Relaxed structures: InN

In InN, a fraction x of the In atoms was replaced by Al. Every composition used one cell of 8 atoms with 4 of these sites, and the atoms and the lattice relaxed.

InN (Fm-3m), relaxed in HSE06 (VASP):
{"group": "Fm-3m", "cell": {"a": 4.642}, "sites": [["In", "4a", 0, 0, 0], ["N", "4b", 0, 0, 0.5]]}

InN (Fm-3m), relaxed in vdW-DF3-opt2 (Quantum ESPRESSO):
{"group": "Fm-3m", "cell": {"a": 4.673}, "sites": [["In", "4a", 0, 0, 0], ["N", "4b", 0, 0, 0.5]]}

InN (Fm-3m), relaxed in rSCAN (VASP):
{"group": "Fm-3m", "cell": {"a": 4.655}, "sites": [["In", "4a", 0, 0, 0], ["N", "4b", 0, 0, 0.5]]}

InN (Fm-3m), relaxed in LDA (SIESTA):
{"group": "Fm-3m", "cell": {"a": 4.633}, "sites": [["In", "4a", 0, 0, 0], ["N", "4b", 0, 0, 0.5]]}

AlIn3N4 (Pm-3m), unstable to distortion according to a learned potential, relaxed in HSE06 (VASP):
{"group": "Pm-3m", "cell": {"a": 4.53}, "sites": [["Al", "1a", 0, 0, 0], ["In", "3c", 0, 0.5, 0.5], ["N", "1b", 0.5, 0.5, 0.5], ["N", "3d", 0, 0, 0.5]]}

AlIn3N4 (Pm-3m), unstable to distortion according to a learned potential, relaxed in r2SCAN (VASP):
{"group": "Pm-3m", "cell": {"a": 4.548}, "sites": [["Al", "1a", 0, 0, 0], ["In", "3c", 0, 0.5, 0.5], ["N", "1b", 0.5, 0.5, 0.5], ["N", "3d", 0, 0, 0.5]]}

AlIn3N4 (Pm-3m), unstable to distortion according to a learned potential, relaxed in rSCAN (VASP):
{"group": "Pm-3m", "cell": {"a": 4.542}, "sites": [["Al", "1a", 0, 0, 0], ["In", "3c", 0, 0.5, 0.5], ["N", "1b", 0.5, 0.5, 0.5], ["N", "3d", 0, 0, 0.5]]}

AlInN2 (P4/mmm), relaxed in HSE06 (VASP):
{"group": "P4/mmm", "cell": {"a": 3.111, "c": 4.397}, "sites": [["Al", "1a", 0, 0, 0], ["In", "1d", 0.5, 0.5, 0.5], ["N", "1b", 0, 0, 0.5], ["N", "1c", 0.5, 0.5, 0]]}

AlInN2 (P4/mmm), relaxed in r2SCAN (VASP):
{"group": "P4/mmm", "cell": {"a": 3.121, "c": 4.413}, "sites": [["Al", "1a", 0, 0, 0], ["In", "1d", 0.5, 0.5, 0.5], ["N", "1b", 0, 0, 0.5], ["N", "1c", 0.5, 0.5, 0]]}

AlInN2 (P4/mmm), relaxed in vdW-DF3-opt2 (Quantum ESPRESSO):
{"group": "P4/mmm", "cell": {"a": 3.131, "c": 4.429}, "sites": [["Al", "1a", 0, 0, 0], ["In", "1d", 0.5, 0.5, 0.5], ["N", "1b", 0, 0, 0.5], ["N", "1c", 0.5, 0.5, 0]]}

AlInN2 (P4/mmm), relaxed in rSCAN (VASP):
{"group": "P4/mmm", "cell": {"a": 3.117, "c": 4.406}, "sites": [["Al", "1a", 0, 0, 0], ["In", "1d", 0.5, 0.5, 0.5], ["N", "1b", 0, 0, 0.5], ["N", "1c", 0.5, 0.5, 0]]}

AlInN2 (P4/mmm), relaxed in LDA (SIESTA):
{"group": "P4/mmm", "cell": {"a": 3.105, "c": 4.387}, "sites": [["Al", "1a", 0, 0, 0], ["In", "1d", 0.5, 0.5, 0.5], ["N", "1b", 0, 0, 0.5], ["N", "1c", 0.5, 0.5, 0]]}

Al3InN4 (Pm-3m), relaxed in HSE06 (VASP):
{"group": "Pm-3m", "cell": {"a": 4.239}, "sites": [["Al", "3d", 0, 0, 0.5], ["In", "1b", 0.5, 0.5, 0.5], ["N", "1a", 0, 0, 0], ["N", "3c", 0, 0.5, 0.5]]}

Al3InN4 (Pm-3m), relaxed in rSCAN (VASP):
{"group": "Pm-3m", "cell": {"a": 4.243}, "sites": [["Al", "3d", 0, 0, 0.5], ["In", "1b", 0.5, 0.5, 0.5], ["N", "1a", 0, 0, 0], ["N", "3c", 0, 0.5, 0.5]]}
